Computed properties of Ni2CuIn (F-43m)

Ni2CuIn was derived from Ni2CuSn (F-43m; itself made from Ni3Sn by substitution) by replacing Sn by In.

How was it computed?
VASP relaxed the cell in r2SCAN, with PBE PAW potentials (Ni, Cu, In_d), a 500 eV cutoff, Gaussian smearing of 0.1 eV. A copy was also relaxed with the machine-learned potential MACE-MPA-0.

Computing times, on virtual CPUs of a shared Intel Xeon server
Method | k-points | One run
r2SCAN (VASP) | 11×11×11 | not given
r2SCAN (GPAW) | 11×11×11 | 1.9 min on 8 CPUs
r2SCAN+rVV10 (VASP) | 11×11×11 | not given
MACE-MPA-0 | n/a | under 1 s on 1 CPU
One run is the wall time to compute the 4-atom cell from scratch, at fixed geometry with those k-points, plus any analysis of its bands, orbitals and charges, which differs between methods.

A machine-learned potential finds that this structure, once disturbed, distorts and gains at least 44 meV per atom. The properties listed below are for a state with no moment on Ni. The Fermi velocity is from interpolated bands, which at times puts it 10 to 20% too low. The density of states is a broadened average over interpolated bands, and can be 20% or more from the value at the Fermi level itself.

What does the calculation predict?
Formation energy (eV/atom): r2SCAN gives 0.004, MACE-MPA-0 gives 0.006
Volume per atom (Å³): r2SCAN gives 13.02, MACE-MPA-0 gives 13.50
Density of states at E_F (states/eV per atom): r2SCAN gives 0.57
Mean Fermi velocity (10⁵ m/s): r2SCAN gives 5.9

It has no band gap in r2SCAN, and the states at the Fermi level are mainly Ni d.

What is known of its stability?
At 0 K, MACE-MPA-0 finds almost no stiffness against one strain.

Where are the atoms?
{"space_group": "F-43m (No. 216)", "abc_angstrom": [5.928, 5.928, 5.928], "angles": [90, 90, 90], "sites": [["Ni", "4b", 0, 0, 0.5], ["Ni", "4c", 0.25, 0.25, 0.25], ["Cu", "4d", 0.25, 0.25, 0.75], ["In", "4a", 0, 0, 0]]}